Relaxed structures from a DFT study of Fe on Zn's site in ZnInGaO4 (R3m); ordered model

They can include metastable forms, forms that only their symmetry keeps from distorting, and reference structures, such as a clean host or a free molecule. Many lattices were held, and may come from another functional.

A supercell with the defect (1 Fe, 9 Ga, 9 In, 36 O and 8 Zn atoms, charge +2, net moment 4 μB), relaxed in r2SCAN:
63
Lattice="-4.9757 -8.6182 0 -9.9514 0 0 3.3171 -3.8303 -8.603" pbc="T T T"
Zn -3.362 -9.555 -8.601
Zn -4.982 -6.75 -8.601
Fe -6.633 -3.829 -8.443
O -1.66 -10.59 -8.117
O -8.286 -10.527 -8.056
O -5.026 -4.758 -8.119
O 1.7 -4.762 -8.094
O -4.985 -10.533 -8.033
O -6.641 -7.666 -8.033
O -3.31 -7.655 -8.038
O 0 -7.643 -8.036
O -1.645 -4.793 -8.037
O -6.632 -3.83 -6.373
Ga -8.298 -10.536 -6.088
Ga -4.981 -10.524 -6.059
O -9.974 -9.582 -6.149
O -6.638 -9.578 -6.06
O -3.305 -9.581 -6.123
Ga -9.96 -7.659 -6.07
Ga -6.629 -7.67 -6.059
Ga -3.323 -7.664 -6.056
O -8.285 -6.695 -6.087
O -4.974 -6.689 -6.124
Ga -1.662 -4.795 -6.07
O -3.334 -3.847 -6.149
O 0.01 -3.827 -6.087
Ga -11.61 -10.501 -6.039
O -1.677 -6.714 -6.044
Ga -8.323 -4.805 -6.035
Ga -4.948 -4.804 -6.038
O -9.942 -7.675 -4.124
O -6.581 -7.677 -4.073
O -3.382 -7.697 -4.068
O -8.242 -4.758 -4.127
O -5.025 -4.762 -4.135
O -1.668 -4.772 -4.124
O -6.637 -1.969 -4.135
O -3.342 -1.929 -4.142
O 0.012 -1.86 -4.072
In -6.671 -9.596 -3.051
In -11.608 -6.701 -3.065
In -13.241 -9.595 -3.01
In -9.949 -9.583 -3.048
In -8.289 -6.704 -3.047
In -4.98 -6.669 -3.009
In -9.952 -3.825 -3.047
In -6.632 -3.828 -2.965
In -3.323 -3.823 -3.048
O -11.606 -8.624 -1.99
O -8.283 -8.622 -1.987
O -6.634 -5.756 -1.962
O -9.943 -5.74 -2.005
O -3.321 -5.738 -1.99
O -8.302 -2.866 -1.962
O -4.966 -2.866 -1.976
O -1.658 -2.861 -1.987
O -4.974 -8.615 -1.644
Zn -11.562 -8.595 -0.021
Zn -8.325 -8.591 -0.026
Zn -13.227 -5.712 -0.02
Zn -9.948 -5.741 -0.029
Zn -11.605 -2.911 -0.027
Zn -4.974 -2.869 -0.01

A supercell with the defect (1 Fe, 25 Ga, 25 In, 100 O and 24 Zn atoms, charge +2, net moment 4 μB), relaxed in r2SCAN:
175
Lattice="-8.2929 -4.7879 8.603 0 9.5758 8.603 -8.2929 4.7879 -8.603" pbc="T T T"
Fe -8.293 4.788 -8.444
O -8.293 4.788 -6.376
Ga -9.985 3.811 -6.038
Ga -6.6 3.811 -6.038
Ga -8.293 6.742 -6.038
O -9.902 3.859 -4.139
O -6.683 3.859 -4.139
O -8.293 6.647 -4.139
In -13.263 1.919 -3.054
In -3.323 1.919 -3.054
In -8.293 10.527 -3.054
In -9.944 1.913 -3.036
In -6.641 1.913 -3.036
In -11.609 4.795 -3.036
In -8.293 4.788 -2.956
In -4.977 4.795 -3.036
In -9.957 7.656 -3.036
In -6.628 7.656 -3.036
O -11.598 2.879 -1.995
O -8.293 2.862 -1.972
O -4.987 2.879 -1.995
O -9.96 5.751 -1.971
O -6.625 5.751 -1.971
O -8.293 8.605 -1.995
Zn -13.21 0.017 -0.017
Zn -3.375 0.017 -0.017
Zn -14.883 2.915 -0.017
Zn -11.594 2.882 -0.015
Zn -8.293 2.862 0.012
Zn -4.991 2.882 -0.015
Zn -1.702 2.915 -0.018
Zn -9.96 5.751 0.012
Zn -6.625 5.751 0.012
Zn -8.293 8.601 -0.015
Zn -9.966 11.432 -0.017
Zn -6.619 11.432 -0.017
O -13.268 1.915 0.546
O -9.958 1.901 0.549
O -6.627 1.901 0.549
O -3.317 1.915 0.546
O -11.626 4.79 0.549
O -8.293 4.788 0.54
O -4.96 4.79 0.549
O -9.96 7.674 0.549
O -6.625 7.674 0.549
O -8.293 10.534 0.546
Ga -11.593 -0.972 2.53
Ga -8.293 -0.958 2.531
Ga -4.992 -0.972 2.53
O -13.277 -0.018 2.455
O -9.951 -0.004 2.514
O -6.634 -0.004 2.514
O -3.308 -0.018 2.455
Ga -13.267 1.916 2.519
Ga -9.952 1.914 2.521
Ga -6.633 1.914 2.521
Ga -3.318 1.916 2.519
O -14.947 2.875 2.455
O -11.616 2.869 2.499
O -8.293 2.87 2.491
O -4.969 2.869 2.499
O -1.638 2.875 2.455
Ga -14.932 4.81 2.53
Ga -11.612 4.788 2.521
Ga -8.293 4.788 2.517
Ga -4.973 4.788 2.521
Ga -1.654 4.81 2.53
O -13.272 5.748 2.514
O -9.953 5.747 2.491
O -6.632 5.747 2.491
O -3.313 5.748 2.514
Ga -13.269 7.661 2.531
Ga -9.952 7.663 2.521
Ga -6.633 7.663 2.521
Ga -3.316 7.661 2.531
O -11.614 8.62 2.514
O -8.293 8.625 2.499
O -4.971 8.62 2.514
Ga -11.631 10.527 2.53
Ga -8.293 10.532 2.519
Ga -4.954 10.527 2.53
O -9.963 11.507 2.455
O -6.623 11.507 2.455
O -11.625 -0.95 4.481
O -8.293 -0.941 4.489
O -4.961 -0.95 4.481
O -13.286 1.905 4.461
O -9.954 1.922 4.471
O -6.631 1.922 4.471
O -3.299 1.905 4.461
O -14.928 4.771 4.481
O -11.605 4.782 4.471
O -8.293 4.788 4.466
O -4.98 4.782 4.471
O -1.658 4.771 4.481
O -13.254 7.653 4.489
O -9.944 7.66 4.471
O -6.641 7.66 4.471
O -3.331 7.653 4.489
O -11.596 10.542 4.481
O -4.99 10.542 4.481
O -8.293 10.554 4.461
In -9.955 0.02 5.547
In -6.63 0.02 5.547
In -11.607 2.875 5.545
In -8.293 2.88 5.544
In -4.979 2.875 5.545
In -13.253 5.733 5.547
In -9.945 5.742 5.544
In -6.64 5.742 5.544
In -3.332 5.733 5.547
In -11.591 8.612 5.547
In -8.293 8.615 5.545
In -4.994 8.612 5.547
In -8.293 -2.824 5.581
In -14.885 8.594 5.581
In -1.7 8.594 5.582
O -9.957 -1.905 6.624
O -6.629 -1.905 6.624
O -11.611 0.965 6.616
O -8.293 0.967 6.612
O -4.974 0.965 6.616
O -13.263 3.825 6.616
O -9.949 3.831 6.613
O -6.636 3.831 6.613
O -3.323 3.825 6.616
O -14.921 6.693 6.624
O -11.602 6.698 6.612
O -8.293 6.701 6.613
O -4.984 6.698 6.612
O -1.664 6.693 6.624
O -13.257 9.576 6.624
O -9.944 9.573 6.616
O -6.641 9.573 6.616
O -3.329 9.576 6.624
Zn -11.604 0.974 8.591
Zn -8.293 0.995 8.575
Zn -4.982 0.974 8.591
Zn -13.251 3.827 8.591
Zn -9.942 3.836 8.579
Zn -6.644 3.836 8.579
Zn -3.334 3.827 8.591
Zn -11.578 6.685 8.575
Zn -8.293 6.692 8.579
Zn -5.008 6.685 8.575
Zn -9.94 9.562 8.591
Zn -6.645 9.562 8.591
O -8.293 -2.928 9.086
O -14.975 8.646 9.086
O -1.611 8.646 9.086
O -9.931 0.017 9.164
O -6.654 0.017 9.164
O -11.593 2.883 9.167
O -8.293 2.888 9.182
O -4.993 2.883 9.167
O -9.938 5.738 9.182
O -6.647 5.738 9.182
O -13.243 5.754 9.164
O -3.342 5.754 9.164
O -11.605 8.592 9.164
O -8.293 8.599 9.167
O -4.98 8.592 9.164
O -8.293 0.993 11.172
Ga -8.293 2.896 11.154
O -9.949 3.832 11.169
O -6.636 3.832 11.169
Ga -9.931 5.734 11.154
Ga -6.654 5.734 11.154
O -11.579 6.686 11.172
O -8.293 6.701 11.169
O -5.006 6.686 11.172
O -8.293 2.932 13.167
O -9.9 5.716 13.167
O -6.686 5.716 13.167
O -8.293 4.788 15.569

A supercell with the defect (1 Fe, 9 Ga, 9 In, 36 O and 8 Zn atoms, charge +2, net moment 4 μB), relaxed in HSE06:
63
Lattice="-4.9688 -8.6062 0 -9.9376 0 0 3.3125 -3.825 -8.6122" pbc="T T T"
Fe -6.62 -3.823 -8.444
O -1.659 -10.579 -8.123
O -8.274 -10.513 -8.061
O -5.023 -4.752 -8.125
O 1.704 -4.753 -8.097
O -4.976 -10.518 -8.04
O -6.629 -7.655 -8.04
O -3.306 -7.646 -8.046
O 0.003 -7.632 -8.042
O -1.64 -4.785 -8.043
O -6.619 -3.823 -6.377
O -9.961 -9.569 -6.15
O -3.329 -3.843 -6.15
Ga -8.287 -10.522 -6.098
Ga -4.973 -10.509 -6.069
O -6.627 -9.565 -6.062
O -3.299 -9.567 -6.12
Ga -6.618 -7.659 -6.07
Ga -3.317 -7.653 -6.067
Ga -9.945 -7.649 -6.079
O -8.27 -6.686 -6.087
O -4.965 -6.68 -6.122
Ga -1.658 -4.789 -6.079
O 0.012 -3.82 -6.086
Ga -11.593 -10.482 -6.039
O -1.676 -6.706 -6.05
Ga -8.313 -4.8 -6.036
Ga -4.936 -4.8 -6.038
O -3.34 -1.929 -4.153
O -9.928 -7.664 -4.133
O -6.566 -7.669 -4.073
O -3.379 -7.688 -4.068
O -8.23 -4.752 -4.134
O -5.015 -4.755 -4.141
O -1.664 -4.766 -4.133
O -6.624 -1.967 -4.142
O 0.013 -1.853 -4.073
In -9.933 -9.569 -3.062
In -6.669 -9.588 -3.074
In -11.591 -6.692 -3.079
In -8.277 -6.696 -3.061
In -9.937 -3.82 -3.061
In -3.316 -3.818 -3.061
In -13.216 -9.584 -3.026
In -4.971 -6.655 -3.025
In -6.621 -3.823 -2.981
O -11.588 -8.613 -2.011
O -8.27 -8.612 -2.009
O -9.927 -5.732 -2.024
O -6.623 -5.747 -1.985
O -3.315 -5.729 -2.011
O -8.288 -2.863 -1.985
O -4.958 -2.863 -1.996
O -1.655 -2.856 -2.009
O -4.96 -8.6 -1.627
Zn -11.545 -8.584 -0.034
Zn -8.309 -8.58 -0.04
Zn -13.208 -5.705 -0.033
Zn -9.933 -5.734 -0.039
Zn -6.669 -5.717 -0.015
Zn -11.586 -2.905 -0.04
Zn -8.287 -2.917 -0.015
Zn -4.965 -2.865 -0.021

A supercell with the defect (1 Fe, 9 Ga, 9 In, 36 O and 8 Zn atoms, charge +2, net moment 4 μB), relaxed in PBEsol:
63
Lattice="-4.9748 -8.6167 0 -9.9497 0 0 3.3166 -3.8296 -8.5971" pbc="T T T"
Fe -6.629 -3.828 -8.443
O -1.658 -10.589 -8.12
O -8.282 -10.524 -8.058
O -5.024 -4.757 -8.122
O 1.7 -4.762 -8.096
O -4.984 -10.531 -8.036
O -6.638 -7.666 -8.036
O -3.307 -7.653 -8.04
O 0.002 -7.641 -8.039
O -1.642 -4.792 -8.039
O -6.63 -3.83 -6.386
O -9.972 -9.581 -6.154
O -3.333 -3.847 -6.154
Ga -8.295 -10.534 -6.089
Ga -4.978 -10.522 -6.061
O -6.635 -9.576 -6.057
O -3.302 -9.58 -6.127
Ga -9.957 -7.658 -6.071
Ga -6.626 -7.668 -6.061
Ga -3.32 -7.662 -6.058
O -8.282 -6.695 -6.089
O -4.971 -6.688 -6.128
Ga -1.66 -4.795 -6.072
O 0.012 -3.827 -6.089
Ga -11.607 -10.502 -6.035
O -1.676 -6.713 -6.043
Ga -8.318 -4.804 -6.032
Ga -4.948 -4.802 -6.034
O -9.939 -7.675 -4.125
O -6.578 -7.675 -4.072
O -3.38 -7.696 -4.067
O -8.239 -4.757 -4.125
O -5.022 -4.763 -4.131
O -1.667 -4.77 -4.125
O -6.635 -1.969 -4.132
O -3.341 -1.929 -4.143
O 0.014 -1.86 -4.071
In -6.669 -9.595 -3.054
In -11.605 -6.7 -3.069
In -13.238 -9.593 -3.009
In -9.946 -9.582 -3.049
In -8.286 -6.704 -3.049
In -4.977 -6.669 -3.008
In -9.949 -3.825 -3.049
In -6.63 -3.828 -2.964
In -3.321 -3.823 -3.048
O -11.603 -8.621 -1.991
O -8.28 -8.621 -1.99
O -6.632 -5.756 -1.963
O -9.941 -5.739 -2.009
O -3.318 -5.738 -1.991
O -8.301 -2.866 -1.964
O -4.963 -2.865 -1.979
O -1.656 -2.86 -1.99
O -4.972 -8.614 -1.638
Zn -11.562 -8.594 -0.022
Zn -8.317 -8.59 -0.03
Zn -13.226 -5.714 -0.022
Zn -9.944 -5.74 -0.035
Zn -6.674 -5.726 -0.001
Zn -11.599 -2.906 -0.03
Zn -8.296 -2.916 -0.001
Zn -4.971 -2.868 -0.015
